Relaxed structures: Ge5SiC

The amount of In in Ge5SiC was varied, by putting it in place of one Ge atom (site 7 of 10) in cells of 28 and 14 atoms. In each cell the atoms and the lattice relaxed.

Ge5SiC (Imm2), relaxed in PBEsol (our DFT code):
{"group": "Imm2", "cell": {"a": 3.733, "b": 3.745, "c": 37.402}, "sites": [["C", "2a", 0, 0, 0.3314], ["C", "2b", 0, 0.5, 0.4214], ["Ge", "2a", 0, 0, 0.0237], ["Ge", "2a", 0, 0, 0.1839], ["Ge", "2a", 0, 0, 0.6037], ["Ge", "2a", 0, 0, 0.7637], ["Ge", "2b", 0, 0.5, 0.1441], ["Ge", "2b", 0, 0.5, 0.3041], ["Ge", "2b", 0, 0.5, 0.5639], ["Ge", "2b", 0, 0.5, 0.7243], ["Ge", "2b", 0, 0.5, 0.8589], ["Ge", "2b", 0, 0.5, 0.9842], ["Si", "2a", 0, 0, 0.4459], ["Si", "2a", 0, 0, 0.897]]}

Ge5SiC (Imm2), relaxed in optPBE-vdW (VASP):
{"group": "Imm2", "cell": {"a": 3.79, "b": 3.805, "c": 38.136}, "sites": [["C", "2a", 0, 0, 0.3311], ["C", "2b", 0, 0.5, 0.4217], ["Ge", "2a", 0, 0, 0.0241], ["Ge", "2a", 0, 0, 0.1836], ["Ge", "2a", 0, 0, 0.6037], ["Ge", "2a", 0, 0, 0.7631], ["Ge", "2b", 0, 0.5, 0.144], ["Ge", "2b", 0, 0.5, 0.3034], ["Ge", "2b", 0, 0.5, 0.5641], ["Ge", "2b", 0, 0.5, 0.7239], ["Ge", "2b", 0, 0.5, 0.859], ["Ge", "2b", 0, 0.5, 0.9848], ["Si", "2a", 0, 0, 0.447], ["Si", "2a", 0, 0, 0.8965]]}

Ge5SiC (Imm2), relaxed in r2SCAN+SOC (our DFT code):
{"group": "Imm2", "cell": {"a": 3.742, "b": 3.749, "c": 37.452}, "sites": [["C", "2a", 0, 0, 0.3306], ["C", "2b", 0, 0.5, 0.4218], ["Ge", "2a", 0, 0, 0.0247], ["Ge", "2a", 0, 0, 0.1835], ["Ge", "2a", 0, 0, 0.604], ["Ge", "2a", 0, 0, 0.7627], ["Ge", "2b", 0, 0.5, 0.144], ["Ge", "2b", 0, 0.5, 0.3028], ["Ge", "2b", 0, 0.5, 0.5645], ["Ge", "2b", 0, 0.5, 0.7235], ["Ge", "2b", 0, 0.5, 0.8586], ["Ge", "2b", 0, 0.5, 0.9854], ["Si", "2a", 0, 0, 0.4473], ["Si", "2a", 0, 0, 0.8964]]}

Ge5SiC (Imm2), relaxed in HSE06 (our DFT code):
{"group": "Imm2", "cell": {"a": 3.74, "b": 3.746, "c": 37.499}, "sites": [["C", "2a", 0, 0, 0.3308], ["C", "2b", 0, 0.5, 0.4217], ["Ge", "2a", 0, 0, 0.0245], ["Ge", "2a", 0, 0, 0.1836], ["Ge", "2a", 0, 0, 0.604], ["Ge", "2a", 0, 0, 0.763], ["Ge", "2b", 0, 0.5, 0.1441], ["Ge", "2b", 0, 0.5, 0.3031], ["Ge", "2b", 0, 0.5, 0.5644], ["Ge", "2b", 0, 0.5, 0.7237], ["Ge", "2b", 0, 0.5, 0.8586], ["Ge", "2b", 0, 0.5, 0.9851], ["Si", "2a", 0, 0, 0.447], ["Si", "2a", 0, 0, 0.8965]]}

Ge5SiC (Imm2), relaxed in LDA (SIESTA):
{"group": "Imm2", "cell": {"a": 3.723, "b": 3.739, "c": 37.434}, "sites": [["C", "2a", 0, 0, 0.3314], ["C", "2b", 0, 0.5, 0.4214], ["Ge", "2a", 0, 0, 0.0237], ["Ge", "2a", 0, 0, 0.1838], ["Ge", "2a", 0, 0, 0.6037], ["Ge", "2a", 0, 0, 0.7636], ["Ge", "2b", 0, 0.5, 0.1441], ["Ge", "2b", 0, 0.5, 0.304], ["Ge", "2b", 0, 0.5, 0.5639], ["Ge", "2b", 0, 0.5, 0.7242], ["Ge", "2b", 0, 0.5, 0.859], ["Ge", "2b", 0, 0.5, 0.9842], ["Si", "2a", 0, 0, 0.446], ["Si", "2a", 0, 0, 0.8969]]}

In substituting for Ge (site 7 of 10) in Ge5SiC (Imm2), 5% In, relaxed in r2SCAN (our DFT code):
28
Lattice="3.745 3.7352 0 3.7452 -3.7353 0 -1.8725 -1.8676 -19.1024" pbc="T T T"
Ge 1.873 -1.868 -18.527
Ge 1.873 1.868 -18.531
Si 1.882 -3.737 -17.105
Si 1.864 0.002 -17.105
C 0 0 -16.142
C 3.745 0 -16.145
Si 0.002 -1.87 -15.195
Si 3.743 -1.865 -15.195
Ge 1.873 -1.868 -13.757
Ge 1.873 1.868 -13.776
C 1.873 -3.763 -12.72
C 1.872 0.028 -12.72
Ge 0 0 -11.663
Ge 3.745 0 -11.663
Ge 0.049 -1.868 -10.163
Ge 3.696 -1.868 -10.163
Ge 1.873 -1.868 -8.565
In 1.873 1.868 -8.523
Ge 1.873 -0.083 -6.87
Ge 5.617 0.083 -6.87
Ge 0 0 -5.393
Ge 3.745 0 -5.392
Ge 3.784 -1.868 -3.88
Ge 3.706 1.868 -3.88
Ge 1.873 -1.868 -2.433
Ge 1.873 1.868 -2.358
Ge 1.873 -0.021 -0.903
Ge 5.617 0.021 -0.903

In substituting for Ge (site 7 of 10) in Ge5SiC (Imm2), 5% In, relaxed in PBEsol (our DFT code):
28
Lattice="3.7383 3.721 0 3.7384 -3.7211 0 -1.8691 -1.8605 -19.0903" pbc="T T T"
Ge 1.869 -1.861 -18.479
Ge 1.869 1.861 -18.483
Si 1.881 -3.723 -17.046
Si 1.858 0.002 -17.046
C 0 0 -16.113
C 3.738 0 -16.121
Si 0.003 -1.863 -15.2
Si 3.736 -1.858 -15.2
Ge 1.869 -1.861 -13.759
Ge 1.869 1.861 -13.778
C 1.87 -3.744 -12.742
C 1.868 0.023 -12.742
Ge 0 0 -11.703
Ge 3.738 0 -11.704
Ge 0.027 -1.861 -10.187
Ge 3.711 -1.861 -10.187
Ge 1.869 -1.861 -8.609
In 1.869 1.861 -8.513
Ge 1.87 -0.108 -6.874
Ge 5.607 0.108 -6.874
Ge 0 0 -5.389
Ge 3.738 0 -5.387
Ge 3.79 -1.861 -3.864
Ge 3.687 1.861 -3.864
Ge 1.869 -1.861 -2.426
Ge 1.869 1.861 -2.32
Ge 1.87 -0.032 -0.871
Ge 5.606 0.032 -0.871

In substituting for Ge (site 7 of 10) in Ge5SiC (Imm2), 5% In, relaxed in optPBE-vdW (VASP):
28
Lattice="3.7962 3.7859 0 3.7953 -3.785 0 -1.8981 -1.893 -19.4619" pbc="T T T"
Ge 1.898 -1.892 -18.856
Ge 1.898 1.893 -18.858
Si 1.907 -3.787 -17.419
Si 1.888 0.002 -17.419
C 0 0 -16.443
C 3.796 0 -16.445
Si 0.001 -1.895 -15.486
Si 3.794 -1.89 -15.486
Ge 1.898 1.893 -14.055
Ge 1.898 -1.892 -14.038
C 1.898 -3.811 -12.983
C 1.897 0.026 -12.983
Ge 0 0 -11.908
Ge 3.796 0 -11.908
Ge 0.038 -1.893 -10.375
Ge 3.757 -1.892 -10.375
Ge 1.898 -1.892 -8.74
In 1.898 1.893 -8.682
Ge 1.898 -0.087 -6.996
Ge 5.693 0.088 -6.996
Ge 0 0 -5.483
Ge 3.796 0 -5.482
Ge 3.836 -1.893 -3.937
Ge 3.755 1.894 -3.937
Ge 1.898 -1.892 -2.46
Ge 1.898 1.893 -2.382
Ge 1.898 -0.022 -0.899
Ge 5.693 0.023 -0.899

In substituting for Ge (site 7 of 10) in Ge5SiC (Imm2), 5% In, relaxed in HSE06 (our DFT code):
28
Lattice="3.7434 3.7272 0 3.7435 -3.7273 0 -1.8717 -1.8636 -19.1437" pbc="T T T"
Ge 1.872 -1.864 -18.556
Ge 1.872 1.864 -18.56
Si 1.881 -3.729 -17.128
Si 1.862 0.002 -17.128
C 0 0 -16.172
C 3.743 0 -16.176
Si 0.002 -1.866 -15.23
Si 3.742 -1.861 -15.23
Ge 1.872 -1.864 -13.786
Ge 1.872 1.864 -13.805
C 1.872 -3.753 -12.755
C 1.871 0.025 -12.755
Ge 0 0 -11.704
Ge 3.743 0 -11.705
Ge 0.038 -1.864 -10.195
Ge 3.705 -1.864 -10.195
Ge 1.872 -1.864 -8.61
In 1.872 1.864 -8.543
Ge 1.872 -0.095 -6.885
Ge 5.615 0.095 -6.885
Ge 0 0 -5.404
Ge 3.743 0 -5.403
Ge 3.787 -1.864 -3.884
Ge 3.699 1.864 -3.884
Ge 1.872 -1.864 -2.437
Ge 1.872 1.864 -2.351
Ge 1.873 -0.025 -0.896
Ge 5.614 0.025 -0.896

In substituting for Ge (site 7 of 10) in Ge5SiC (Imm2), 5% In, relaxed in LDA (SIESTA):
28
Lattice="3.7291 3.7155 0 3.7292 -3.7155 0 -1.8646 -1.8577 -19.0911" pbc="T T T"
Ge 1.865 -1.858 -18.481
Ge 1.865 1.858 -18.485
Si 1.875 -3.717 -17.054
Si 1.854 0.002 -17.054
C 0 0 -16.115
C 3.729 0 -16.122
Si 0.002 -1.86 -15.196
Si 3.727 -1.856 -15.196
Ge 1.865 -1.858 -13.76
Ge 1.865 1.858 -13.778
C 1.865 -3.738 -12.738
C 1.864 0.023 -12.738
Ge 0 0 -11.694
Ge 3.729 0 -11.694
Ge 0.029 -1.858 -10.181
Ge 3.7 -1.858 -10.181
Ge 1.865 -1.858 -8.595
In 1.865 1.858 -8.521
Ge 1.865 -0.091 -6.883
Ge 5.593 0.091 -6.883
Ge 0 0 -5.393
Ge 3.729 0 -5.392
Ge 3.776 -1.858 -3.869
Ge 3.682 1.858 -3.869
Ge 1.865 -1.858 -2.423
Ge 1.865 1.858 -2.327
Ge 1.866 -0.029 -0.873
Ge 5.593 0.029 -0.873

In substituting for Ge (site 7 of 10) in Ge5SiC (Imm2), 10% In, relaxed in r2SCAN (our DFT code):
14
Lattice="0 -3.7197 0 -3.7267 0 0 1.8634 -1.8599 -19.5544" pbc="T T T"
Ge -1.863 -1.86 -18.953
Si -1.863 -3.72 -17.525
C 0 -3.72 -16.56
Si 0 -1.86 -15.607
Ge -1.863 -1.86 -14.178
C -1.863 -3.72 -13.129
Ge 0 -3.72 -12.066
Ge 0 -1.86 -10.57
In -1.863 -1.86 -8.737
Ge -1.863 -3.72 -6.85
Ge 0 -3.72 -5.376
Ge 0 -1.86 -3.857
Ge -1.863 -1.86 -2.372
Ge -1.863 -3.72 -0.878

In substituting for Ge (site 7 of 10) in Ge5SiC (Imm2), 10% In, relaxed in PBEsol (our DFT code):
14
Lattice="0 -3.716 0 -3.7123 0 0 1.8561 -1.858 -19.524" pbc="T T T"
Ge -1.856 -1.858 -18.885
Si -1.856 -3.716 -17.452
C 0 -3.716 -16.517
Si 0 -1.858 -15.599
Ge -1.856 -1.858 -14.16
C -1.856 -3.716 -13.131
Ge 0 -3.716 -12.086
Ge 0 -1.858 -10.579
In -1.856 -1.858 -8.737
Ge -1.856 -3.716 -6.861
Ge 0 -3.716 -5.372
Ge 0 -1.858 -3.85
Ge -1.856 -1.858 -2.35
Ge -1.856 -3.716 -0.852

In substituting for Ge (site 7 of 10) in Ge5SiC (Imm2), 10% In, relaxed in optPBE-vdW (VASP):
14
Lattice="0 -3.7681 0 -3.7832 0 0 1.8916 -1.884 -19.9118" pbc="T T T"
Ge -1.892 -1.884 -19.281
Si -1.892 -3.768 -17.837
C 0 -3.768 -16.857
Si 0 -1.884 -15.896
Ge -1.892 -1.884 -14.456
C -1.892 -3.768 -13.39
Ge 0 -3.768 -12.311
Ge 0 -1.884 -10.782
In -1.892 -1.884 -8.908
Ge -1.892 -3.768 -6.971
Ge 0 -3.768 -5.463
Ge 0 -1.884 -3.913
Ge -1.892 -1.884 -2.398
Ge -1.892 -3.768 -0.875

In substituting for Ge (site 7 of 10) in Ge5SiC (Imm2), 10% In, relaxed in r2SCAN+SOC (our DFT code):
14
Lattice="0 -3.7208 0 -3.7255 0 0 1.8627 -1.8604 -19.5499" pbc="T T T"
Ge -1.863 -1.86 -18.95
Si -1.863 -3.721 -17.522
C 0 -3.721 -16.556
Si 0 -1.86 -15.603
Ge -1.863 -1.86 -14.173
C -1.863 -3.721 -13.124
Ge 0 -3.721 -12.06
Ge 0 -1.86 -10.567
In -1.863 -1.86 -8.733
Ge -1.863 -3.721 -6.85
Ge 0 -3.721 -5.376
Ge 0 -1.86 -3.858
Ge -1.863 -1.86 -2.372
Ge -1.863 -3.721 -0.88

In substituting for Ge (site 7 of 10) in Ge5SiC (Imm2), 10% In, relaxed in HSE06 (our DFT code):
14
Lattice="0 -3.7119 0 -3.7228 0 0 1.8614 -1.856 -19.6071" pbc="T T T"
Ge -1.861 -1.856 -18.992
Si -1.861 -3.712 -17.557
C 0 -3.712 -16.601
Si 0 -1.856 -15.653
Ge -1.861 -1.856 -14.217
C -1.861 -3.712 -13.173
Ge 0 -3.712 -12.117
Ge 0 -1.856 -10.613
In -1.861 -1.856 -8.775
Ge -1.861 -3.712 -6.868
Ge 0 -3.712 -5.386
Ge 0 -1.856 -3.862
Ge -1.861 -1.856 -2.37
Ge -1.861 -3.712 -0.87

In substituting for Ge (site 7 of 10) in Ge5SiC (Imm2), 10% In, relaxed in LDA (SIESTA):
14
Lattice="0 -3.7042 0 -3.7073 0 0 1.8537 -1.8521 -19.5027" pbc="T T T"
Ge -1.854 -1.852 -18.869
Si -1.854 -3.704 -17.438
C 0 -3.704 -16.499
Si 0 -1.852 -15.573
Ge -1.854 -1.852 -14.14
C -1.854 -3.704 -13.106
Ge 0 -3.704 -12.055
Ge 0 -1.852 -10.549
In -1.854 -1.852 -8.73
Ge -1.854 -3.704 -6.87
Ge 0 -3.704 -5.38
Ge 0 -1.852 -3.854
Ge -1.854 -1.852 -2.355
Ge -1.854 -3.704 -0.854
